Relaxed structures: Nb3Si2

Films of Nb3Si2 with (101) faces were cut to different thicknesses. Each has the bulk's composition, and bare surfaces. The in-plane lattice was held at the bulk's, and all atoms relaxed.

The (101) surface of Nb3Si2 (P4/mbm), 6.2 Å film, relaxed in r2SCAN:
20
Lattice="6.7282 0 0 0 7.5881 0 0 0 18.6829" pbc="T T F"
Si 2.484 5.148 6.585
Nb 5.495 1.211 6.728
Nb 6.671 5.983 7.163
Si 4.129 6.718 7.237
Nb 1.161 3.27 7.68
Si 0.932 0.647 8.011
Nb 4.563 4.185 8.043
Nb 3.407 1.352 8.608
Si 5.951 2.126 8.991
Nb 2.212 6.26 9.131
Nb 5.576 7.082 9.552
Si 2.587 3.627 9.692
Nb 0.043 4.401 10.075
Nb 1.199 1.568 10.639
Si 4.296 5.106 10.672
Nb 4.525 2.483 11.003
Si 0.765 6.623 11.446
Nb 3.307 7.358 11.52
Nb 2.131 4.542 11.955
Si 5.848 0.605 12.098

The (101) surface of Nb3Si2 (P4/mbm), 6.2 Å film, relaxed in PBEsol:
20
Lattice="6.7018 0 0 0 7.5494 0 0 0 18.6829" pbc="T T F"
Si 2.471 5.118 6.61
Nb 5.475 1.221 6.749
Nb 6.645 5.928 7.182
Si 4.118 6.69 7.262
Nb 1.131 3.251 7.684
Si 0.936 0.633 8
Nb 4.557 4.165 8.057
Nb 3.396 1.348 8.607
Si 5.924 2.11 9.012
Nb 2.207 6.228 9.132
Nb 5.558 7.045 9.551
Si 2.573 3.613 9.671
Nb 0.045 4.375 10.076
Nb 1.207 1.559 10.626
Si 4.287 5.09 10.683
Nb 4.482 2.472 10.999
Si 0.767 6.583 11.421
Nb 3.294 7.345 11.501
Nb 2.124 4.503 11.934
Si 5.821 0.606 12.073

The (101) surface of Nb3Si2 (P4/mbm), 7.7 Å film, relaxed in r2SCAN:
25
Lattice="6.7282 0 0 0 7.5881 0 0 0 20.2256" pbc="T T F"
Si 2.418 5.146 6.586
Nb 5.442 1.229 6.72
Nb 6.635 5.954 7.169
Si 4.1 6.701 7.218
Nb 1.122 3.276 7.714
Si 0.922 0.64 7.929
Nb 4.528 4.134 8.056
Nb 3.384 1.337 8.593
Si 5.918 2.106 8.997
Nb 2.184 6.24 9.09
Nb 5.575 7.12 9.537
Si 2.543 3.606 9.751
Nb 0 4.371 10.113
Si 4.185 5.137 10.475
Nb 1.153 1.623 10.688
Nb 4.545 2.503 11.135
Si 0.81 6.637 11.229
Nb 3.345 7.406 11.633
Nb 2.2 4.609 12.169
Si 5.806 0.515 12.297
Nb 5.607 5.467 12.511
Si 2.628 2.042 13.008
Nb 0.093 2.789 13.056
Nb 1.286 7.514 13.506
Si 4.31 3.597 13.64

The (101) surface of Nb3Si2 (P4/mbm), 7.7 Å film, relaxed in PBEsol:
25
Lattice="6.7018 0 0 0 7.5494 0 0 0 20.2256" pbc="T T F"
Si 2.402 5.113 6.609
Nb 5.423 1.229 6.746
Nb 6.606 5.902 7.191
Si 4.089 6.671 7.248
Nb 1.1 3.255 7.728
Si 0.927 0.622 7.927
Nb 4.511 4.114 8.071
Nb 3.37 1.33 8.606
Si 5.892 2.094 9.014
Nb 2.176 6.203 9.095
Nb 5.551 7.086 9.545
Si 2.529 3.585 9.748
Nb 0 4.349 10.113
Si 4.173 5.114 10.477
Nb 1.151 1.613 10.681
Nb 4.526 2.495 11.13
Si 0.81 6.605 11.212
Nb 3.332 7.368 11.62
Nb 2.191 4.584 12.154
Si 5.775 0.527 12.298
Nb 5.602 5.444 12.498
Si 2.613 2.028 12.977
Nb 0.096 2.796 13.035
Nb 1.279 7.469 13.48
Si 4.3 3.585 13.617

The (101) surface of Nb3Si2 (P4/mbm), 9.3 Å film, relaxed in r2SCAN:
30
Lattice="6.7282 0 0 0 7.5881 0 0 0 21.7683" pbc="T T F"
Si 2.44 5.142 6.596
Nb 5.479 1.198 6.736
Nb 6.674 5.974 7.142
Si 4.129 6.698 7.231
Nb 1.121 3.279 7.728
Si 0.954 0.648 7.945
Nb 4.542 4.161 8.042
Nb 3.414 1.334 8.593
Si 5.92 2.119 8.996
Nb 2.197 6.245 9.102
Nb 5.612 7.114 9.569
Si 2.562 3.61 9.732
Nb 0.018 4.376 10.091
Si 4.219 5.131 10.473
Nb 1.183 1.579 10.643
Nb 4.547 2.565 11.125
Si 0.854 6.602 11.295
Nb 3.382 7.357 11.677
Si 5.926 0.535 12.036
Nb 2.247 4.619 12.199
Nb 5.561 5.488 12.667
Si 2.556 2.026 12.773
Nb 0.049 2.81 13.175
Nb 1.178 7.572 13.726
Si 4.318 3.497 13.824
Nb 4.485 0.865 14.04
Si 0.765 5.034 14.537
Nb 3.31 5.759 14.626
Nb 2.115 2.947 15.032
Si 5.804 6.59 15.172

The (101) surface of Nb3Si2 (P4/mbm), 9.3 Å film, relaxed in PBEsol:
30
Lattice="6.7018 0 0 0 7.5494 0 0 0 21.7683" pbc="T T F"
Si 2.424 5.108 6.629
Nb 5.459 1.193 6.767
Nb 6.644 5.923 7.169
Si 4.114 6.665 7.27
Nb 1.101 3.256 7.747
Si 0.962 0.629 7.944
Nb 4.526 4.136 8.062
Nb 3.4 1.326 8.613
Si 5.893 2.106 9.019
Nb 2.188 6.208 9.116
Nb 5.595 7.076 9.578
Si 2.549 3.587 9.737
Nb 0.02 4.351 10.102
Si 4.207 5.109 10.476
Nb 1.181 1.565 10.638
Nb 4.532 2.559 11.13
Si 0.856 6.564 11.293
Nb 3.371 7.322 11.666
Si 5.9 0.537 12.031
Nb 2.244 4.597 12.19
Si 2.542 2.018 12.75
Nb 5.539 5.465 12.653
Nb 0.049 2.798 13.155
Nb 1.175 7.537 13.706
Si 4.313 3.494 13.825
Nb 4.452 0.867 14.021
Si 0.763 5.008 14.498
Nb 3.294 5.75 14.599
Nb 2.108 2.931 15.001
Si 5.775 6.565 15.14

The (101) surface of Nb3Si2 (P4/mbm), 10.8 Å film, relaxed in r2SCAN:
35
Lattice="6.7282 0 0 0 7.5881 0 0 0 23.311" pbc="T T F"
Si 2.415 5.148 6.581
Nb 5.445 1.217 6.731
Nb 6.646 5.97 7.141
Si 4.102 6.705 7.216
Nb 1.11 3.282 7.708
Si 0.922 0.645 7.939
Nb 4.522 4.169 8.038
Nb 3.382 1.334 8.586
Si 5.9 2.126 8.996
Nb 2.179 6.237 9.095
Nb 5.575 7.121 9.557
Si 2.54 3.609 9.716
Nb 0 4.375 10.088
Si 4.207 5.131 10.471
Nb 1.159 1.601 10.66
Nb 4.508 2.54 11.145
Si 0.844 6.615 11.271
Nb 3.364 7.361 11.655
Si 5.884 0.52 12.04
Nb 2.22 4.594 12.166
Nb 5.569 5.533 12.651
Si 2.521 2.003 12.84
Nb 0 2.759 13.223
Si 4.188 3.526 13.595
Nb 1.153 0.014 13.754
Nb 4.549 0.897 14.216
Si 0.828 5.009 14.315
Nb 3.347 5.8 14.725
Nb 2.206 2.966 15.273
Si 5.806 6.489 15.372
Nb 5.618 3.853 15.603
Si 2.626 0.43 16.095
Nb 0.082 1.165 16.17
Nb 1.283 5.918 16.58
Si 4.313 1.986 16.73

The (101) surface of Nb3Si2 (P4/mbm), 10.8 Å film, relaxed in PBEsol:
35
Lattice="6.7018 0 0 0 7.5494 0 0 0 23.311" pbc="T T F"
Si 2.401 5.111 6.618
Nb 5.424 1.211 6.768
Nb 6.616 5.913 7.176
Si 4.088 6.669 7.259
Nb 1.09 3.255 7.733
Si 0.929 0.624 7.945
Nb 4.506 4.14 8.063
Nb 3.367 1.322 8.611
Si 5.873 2.109 9.025
Nb 2.167 6.196 9.114
Nb 5.556 7.08 9.571
Si 2.526 3.584 9.725
Nb 0 4.348 10.105
Si 4.194 5.107 10.481
Nb 1.158 1.586 10.663
Nb 4.488 2.53 11.15
Si 0.845 6.575 11.275
Nb 3.351 7.324 11.655
Si 5.857 0.523 12.036
Nb 2.214 4.568 12.161
Nb 5.544 5.512 12.648
Si 2.508 1.991 12.83
Nb 0 2.75 13.206
Si 4.176 3.515 13.586
Nb 1.146 0.018 13.74
Nb 4.535 0.902 14.197
Si 0.829 4.989 14.286
Nb 3.334 5.776 14.7
Nb 2.196 2.958 15.248
Si 5.773 6.474 15.366
Nb 5.612 3.844 15.577
Si 2.614 0.43 16.052
Nb 0.085 1.185 16.135
Nb 1.278 5.887 16.543
Si 4.301 1.987 16.692
